Relaxed structures: Ag2HgGeS3Te

Films of Ag2HgGeS3Te with (010) faces were cut to different thicknesses. Each has the bulk's composition, and bare surfaces. Indices refer to the conventional cell of the ordered crystal (Cm). The in-plane lattice was held at the bulk's, and all atoms relaxed.

Ag2HgGeS3Te (Cm), relaxed in r2SCAN+D3(BJ):
{"group": "Cm", "cell": {"a": 8.294, "b": 7.965, "c": 7.142, "beta": 124.09}, "sites": [["Ag", "4b", 0.4826, 0.2987, 0.9993], ["Ge", "2a", 0.0398, 0, 0.5389], ["Hg", "2a", 0.0344, 0.5, 0.5206], ["S", "2a", 0.1567, 0, 0.3254], ["S", "4b", 0.1282, 0.2244, 0.7659], ["Te", "2a", 0.1667, 0.5, 0.2457]]}

The (010) surface of Ag2HgGeS3Te (Cm), 4.0 Å film, relaxed in HSE06:
8
Lattice="7.3845 -0.0867 0 -2.4618 6.8114 0 0 0 16.6054" pbc="T T F"
S 1.693 5.089 6.356
Ag 3.241 3.352 6.875
Te 1.544 0.394 8.303
S 4.925 2.339 8.303
Hg 5.629 4.603 8.303
Ge 1.169 5.748 8.303
Ag 3.241 3.352 9.73
S 1.693 5.089 10.249

The (010) surface of Ag2HgGeS3Te (Cm), 4.0 Å film, relaxed in PBEsol:
8
Lattice="7.2467 -0.009 0 -2.3457 6.6874 0 0 0 16.6054" pbc="T T F"
S 1.668 4.958 6.343
Ag 3.258 3.342 6.921
Te 1.493 0.517 8.303
S 4.94 2.346 8.303
Hg 5.556 4.66 8.303
Ge 1.172 5.652 8.303
Ag 3.258 3.342 9.684
S 1.668 4.958 10.262

The (010) surface of Ag2HgGeS3Te (Cm), 4.0 Å film, relaxed in r2SCAN:
8
Lattice="7.3478 -0.0501 0 -2.4162 6.7765 0 0 0 16.6054" pbc="T T F"
S 1.686 5.047 6.359
Ag 3.269 3.362 6.907
Te 1.51 0.451 8.303
S 4.975 2.338 8.303
Hg 5.609 4.642 8.303
Ge 1.164 5.73 8.303
Ag 3.269 3.362 9.698
S 1.686 5.047 10.247

The (010) surface of Ag2HgGeS3Te (Cm), 4.0 Å film, relaxed in r2SCAN+D3(BJ):
8
Lattice="7.304 -0.0423 0 -2.3949 6.7335 0 0 0 16.6054" pbc="T T F"
S 1.684 5.026 6.361
Ag 3.253 3.328 6.909
Te 1.481 0.471 8.303
S 4.965 2.307 8.303
Hg 5.577 4.62 8.303
Ge 1.164 5.718 8.303
Ag 3.253 3.328 9.697
S 1.684 5.026 10.244

The (010) surface of Ag2HgGeS3Te (Cm), 8.0 Å film, relaxed in HSE06:
16
Lattice="7.3845 -0.0867 0 -2.4618 6.8114 0 0 0 20.5948" pbc="T T F"
S 2.569 6.011 6.371
Ag 3.04 3.813 7.132
Te -1.15 6.048 7.699
Ge 1.409 6.62 8.082
S 3.888 2.047 8.505
Hg -1.174 3.663 8.891
S 2.322 5.664 9.96
Ag 4.844 6.362 10.13
Ag 2.383 2.999 10.465
S -0.139 2.301 10.634
Hg 3.749 0.214 11.703
S -1.035 5.496 12.09
Ge -1.052 3.258 12.513
Te 3.773 2.599 12.896
Ag 0.579 0.451 13.463
S 0.108 2.648 14.224

The (010) surface of Ag2HgGeS3Te (Cm), 8.0 Å film, relaxed in PBEsol:
16
Lattice="7.2467 -0.009 0 -2.3457 6.6874 0 0 0 20.5948" pbc="T T F"
S 2.672 5.929 6.446
Ag 3.087 3.819 7.336
Te -1.152 6.013 7.687
Ge 1.427 6.503 8.133
S 3.855 2.047 8.642
Hg -1.148 3.644 8.896
S 2.358 5.548 10.029
Ag 4.777 6.304 10.132
Ag 2.326 2.965 10.463
S -0.093 2.209 10.565
Hg 3.648 0.296 11.699
S -0.942 5.396 11.953
Ge -1.024 3.164 12.461
Te 3.644 2.665 12.908
Ag 0.636 0.48 13.259
S 0.221 2.59 14.149

The (010) surface of Ag2HgGeS3Te (Cm), 8.0 Å film, relaxed in r2SCAN:
16
Lattice="7.3478 -0.0501 0 -2.4162 6.7765 0 0 0 20.5948" pbc="T T F"
S 2.575 5.969 6.38
Ag 3.046 3.826 7.259
Te -1.172 6.067 7.672
Ge 1.404 6.615 8.073
S 3.918 2.047 8.557
Hg -1.03 3.742 8.946
S 2.311 5.606 9.955
Ag 4.819 6.297 10.154
Ag 2.353 2.934 10.441
S -0.155 2.242 10.64
Hg 3.852 0.328 11.649
S -0.964 5.461 12.038
Ge -1.062 3.252 12.522
Te 3.71 2.654 12.922
Ag 0.58 0.463 13.336
S 0.109 2.606 14.215

The (010) surface of Ag2HgGeS3Te (Cm), 8.0 Å film, relaxed in r2SCAN+D3(BJ):
16
Lattice="7.304 -0.0423 0 -2.3949 6.7335 0 0 0 20.5948" pbc="T T F"
S 2.585 5.948 6.396
Ag 3.032 3.805 7.277
Te -1.163 6.042 7.665
Ge 1.404 6.572 8.088
S 3.9 2.04 8.585
Hg -1.032 3.714 8.932
S 2.302 5.563 9.969
Ag 4.789 6.261 10.139
Ag 2.334 2.916 10.456
S -0.153 2.217 10.626
Hg 3.817 0.326 11.663
S -0.95 5.428 12.01
Ge -1.051 3.227 12.506
Te 3.686 2.654 12.93
Ag 0.578 0.459 13.318
S 0.131 2.603 14.199

The (010) surface of Ag2HgGeS3Te (Cm), 12.0 Å film, relaxed in HSE06:
24
Lattice="7.3845 -0.0867 0 -2.4618 6.8114 0 0 0 24.5842" pbc="T T F"
S 2.614 6.097 6.384
Ag 3.045 3.861 6.967
Te -1.064 6.091 7.775
Ge 1.491 6.63 8.149
S 3.948 2.104 8.297
Hg -1.291 3.592 8.749
Ag 2.385 3.298 9.984
S 2.394 5.849 10.071
Ag 4.936 6.393 10.173
S 0.021 2.372 10.521
Te 3.844 2.595 12.292
Ge -1.023 3.272 12.292
S -1.137 5.518 12.292
Hg 1.222 6.636 12.292
S 0.021 2.372 14.064
Ag 4.936 6.393 14.411
S 2.394 5.849 14.513
Ag 2.385 3.298 14.601
Hg -1.291 3.592 15.835
S 3.948 2.104 16.287
Ge 1.491 6.63 16.435
Te -1.064 6.091 16.809
Ag 3.045 3.861 17.617
S 2.614 6.097 18.2

The (010) surface of Ag2HgGeS3Te (Cm), 12.0 Å film, relaxed in PBEsol:
24
Lattice="7.2467 -0.009 0 -2.3457 6.6874 0 0 0 24.5842" pbc="T T F"
S 2.689 6.046 6.426
Ag 3.083 3.889 7.144
Te -1.057 6.054 7.795
Ge 1.52 6.55 8.189
S 3.921 2.136 8.416
Hg -1.193 3.595 8.834
Ag 2.296 3.245 9.982
S 2.432 5.736 10.117
Ag 4.908 6.284 10.221
S 0.07 2.244 10.516
Te 3.728 2.637 12.292
Ge -0.985 3.187 12.292
S -1.093 5.46 12.292
Hg 1.282 6.564 12.292
S 0.07 2.244 14.068
Ag 4.908 6.284 14.363
S 2.432 5.736 14.467
Ag 2.296 3.245 14.602
Hg -1.193 3.595 15.75
S 3.921 2.136 16.168
Ge 1.52 6.55 16.396
Te -1.057 6.054 16.79
Ag 3.083 3.889 17.44
S 2.689 6.046 18.158

The (010) surface of Ag2HgGeS3Te (Cm), 12.0 Å film, relaxed in r2SCAN:
24
Lattice="7.3478 -0.0501 0 -2.4162 6.7765 0 0 0 24.5842" pbc="T T F"
S 2.624 6.073 6.383
Ag 3.067 3.884 7.079
Te -1.068 6.135 7.762
Ge 1.512 6.641 8.147
S 4.009 2.128 8.341
Hg -1.165 3.668 8.799
Ag 2.343 3.252 9.932
S 2.386 5.799 10.071
Ag 4.913 6.319 10.191
S 0.028 2.299 10.529
Te 3.789 2.645 12.292
Ge -1.022 3.237 12.292
S -1.12 5.491 12.292
Hg 1.267 6.651 12.292
S 0.028 2.299 14.055
Ag 4.913 6.319 14.394
S 2.386 5.799 14.514
Ag 2.343 3.252 14.652
Hg -1.165 3.668 15.785
S 4.009 2.128 16.243
Ge 1.512 6.641 16.437
Te -1.068 6.135 16.822
Ag 3.067 3.884 17.505
S 2.624 6.073 18.201

The (010) surface of Ag2HgGeS3Te (Cm), 12.0 Å film, relaxed in r2SCAN+D3(BJ):
24
Lattice="7.304 -0.0423 0 -2.3949 6.7335 0 0 0 24.5842" pbc="T T F"
S 2.622 6.05 6.403
Ag 3.05 3.863 7.104
Te -1.067 6.12 7.774
Ge 1.508 6.612 8.165
S 4.003 2.128 8.373
Hg -1.123 3.666 8.823
Ag 2.31 3.216 9.939
S 2.371 5.755 10.084
Ag 4.888 6.265 10.215
S 0.024 2.258 10.537
Te 3.754 2.646 12.292
Ge -1.02 3.208 12.292
S -1.1 5.457 12.292
Hg 1.281 6.621 12.292
S 0.024 2.258 14.047
Ag 4.888 6.265 14.37
S 2.371 5.755 14.5
Ag 2.31 3.216 14.645
Hg -1.123 3.666 15.761
S 4.003 2.128 16.211
Ge 1.508 6.612 16.419
Te -1.067 6.12 16.81
Ag 3.05 3.863 17.48
S 2.622 6.05 18.181
